Sc2In2BN5 (Cm)

Sc2In2BN5 was built from Sc2In2AlN5 (Cm; itself made from ScN by substitution) by replacing Al by B.

Structure relaxed by PBEsol in our DFT code. Also run on that structure: the hybrid HSEsol (our DFT code). Relaxed separately: the machine-learned potential PET-OMat-S+D3(BJ).

Computing times, on virtual CPUs of a shared Intel Xeon (Granite Rapids) server
Method | k-points | One run
PBEsol (our DFT code) | 8×8×8 | 2.6 min on 1 CPU
MS2 (VASP) | 8×8×8 | not given
HSEsol (our DFT code) | 5×5×5 | 98 s on 8 CPUs
PET-OMat-S+D3(BJ) | n/a | under 1 s on 1 CPU
One run is the wall time to compute the 10-atom cell from scratch, at fixed geometry with those k-points, plus any analysis of its bands, orbitals and charges, which differs between methods.

An atom moved by 0.9 Å as the cell relaxed, so its bonds may not be those that it was built with. The cell's proportions changed by 31% as it relaxed. A machine-learned potential finds that this structure, once disturbed, distorts and gains at least 54 meV per atom.

The crystal is monoclinic (Cm). Its primitive cell in extended XYZ format, in Å:
10
Lattice="0 -3.0996 0 -6.0041 1.5498 0.537 -0.9466 1.5498 -6.3641" pbc="T T T"
N -6.525 0 -3.598
N -3.532 1.55 -3.248
N -1.483 0 -1.488
N -4.842 0 -0.17
N -2.613 0 -5.829
B -1.647 -1.55 -0.911
Sc -6.874 0 -5.635
Sc -1.837 0 -3.551
In -4.1 1.55 -5.294
In -4.777 0 -2.323

In has 4 N at 2.09 to 2.21 Å.

Property | PBEsol | HSEsol | PET-OMat-S+D3(BJ)
Band gap (eV) | 0.76 | 1.82 | n/a
Formation energy (eV/atom) | −0.674 | n/a | −0.719
Volume per atom (Å³) | 12.00 | n/a | 12.17
Harmonic-mean electron mass (m_e) | 0.248 | n/a | n/a
Highest TO phonon at Γ (cm⁻¹) | 1108 | n/a | 1122

In PBEsol the gap is direct; the valence edge is mainly N p.

At 0 K, PBEsol finds it unstable, with imaginary vibration at the zone centre (down to 314i cm⁻¹).